Relaxed structures: Al3BN4

In Al3BN4, every N atom was replaced by P or As. Each began in the structure of Al3BN4, and the atoms and the lattice relaxed within its symmetry.

Al3BN4 (R3m), unstable to distortion according to a learned potential, relaxed in HSE06 (VASP):
{"group": "R3m", "cell": {"a": 2.974, "c": 29.075}, "sites": [["Al", "3a", 0, 0, 0.0048], ["Al", "3a", 0, 0, 0.2503], ["Al", "3a", 0, 0, 0.4959], ["B", "3a", 0, 0, 0.7466], ["N", "3a", 0, 0, 0.1861], ["N", "3a", 0, 0, 0.4313], ["N", "3a", 0, 0, 0.6944], ["N", "3a", 0, 0, 0.9406]]}

Al3BN4 (R3m), unstable to distortion according to a learned potential, relaxed in revTPSS (VASP):
{"group": "R3m", "cell": {"a": 2.989, "c": 29.228}, "sites": [["Al", "3a", 0, 0, 0.0047], ["Al", "3a", 0, 0, 0.2503], ["Al", "3a", 0, 0, 0.4959], ["B", "3a", 0, 0, 0.7466], ["N", "3a", 0, 0, 0.1861], ["N", "3a", 0, 0, 0.4313], ["N", "3a", 0, 0, 0.6944], ["N", "3a", 0, 0, 0.9406]]}

Al3BP4 (R3m), relaxed in HSE06 (VASP):
{"group": "R3m", "cell": {"a": 3.704, "c": 36.869}, "sites": [["Al", "3a", 0, 0, 0.5045], ["Al", "3a", 0, 0, 0.7502], ["Al", "3a", 0, 0, 0.9959], ["B", "3a", 0, 0, 0.2519], ["P", "3a", 0, 0, 0.0597], ["P", "3a", 0, 0, 0.3052], ["P", "3a", 0, 0, 0.5687], ["P", "3a", 0, 0, 0.814]]}

Al3BP4 (R3m), relaxed in revTPSS (VASP):
{"group": "R3m", "cell": {"a": 3.715, "c": 36.958}, "sites": [["Al", "3a", 0, 0, 0.5045], ["Al", "3a", 0, 0, 0.7502], ["Al", "3a", 0, 0, 0.9959], ["B", "3a", 0, 0, 0.2519], ["P", "3a", 0, 0, 0.0596], ["P", "3a", 0, 0, 0.3053], ["P", "3a", 0, 0, 0.5687], ["P", "3a", 0, 0, 0.814]]}

Al3BAs4 (R3m), relaxed in HSE06 (VASP):
{"group": "R3m", "cell": {"a": 3.859, "c": 38.299}, "sites": [["Al", "3a", 0, 0, 0.504], ["Al", "3a", 0, 0, 0.7501], ["Al", "3a", 0, 0, 0.9961], ["As", "3a", 0, 0, 0.0599], ["As", "3a", 0, 0, 0.3059], ["As", "3a", 0, 0, 0.5683], ["As", "3a", 0, 0, 0.8139], ["B", "3a", 0, 0, 0.2518]]}

Al3BAs4 (R3m), relaxed in revTPSS (VASP):
{"group": "R3m", "cell": {"a": 3.869, "c": 38.394}, "sites": [["Al", "3a", 0, 0, 0.0038], ["Al", "3a", 0, 0, 0.2499], ["Al", "3a", 0, 0, 0.4959], ["As", "3a", 0, 0, 0.1862], ["As", "3a", 0, 0, 0.4317], ["As", "3a", 0, 0, 0.6941], ["As", "3a", 0, 0, 0.9401], ["B", "3a", 0, 0, 0.7483]]}
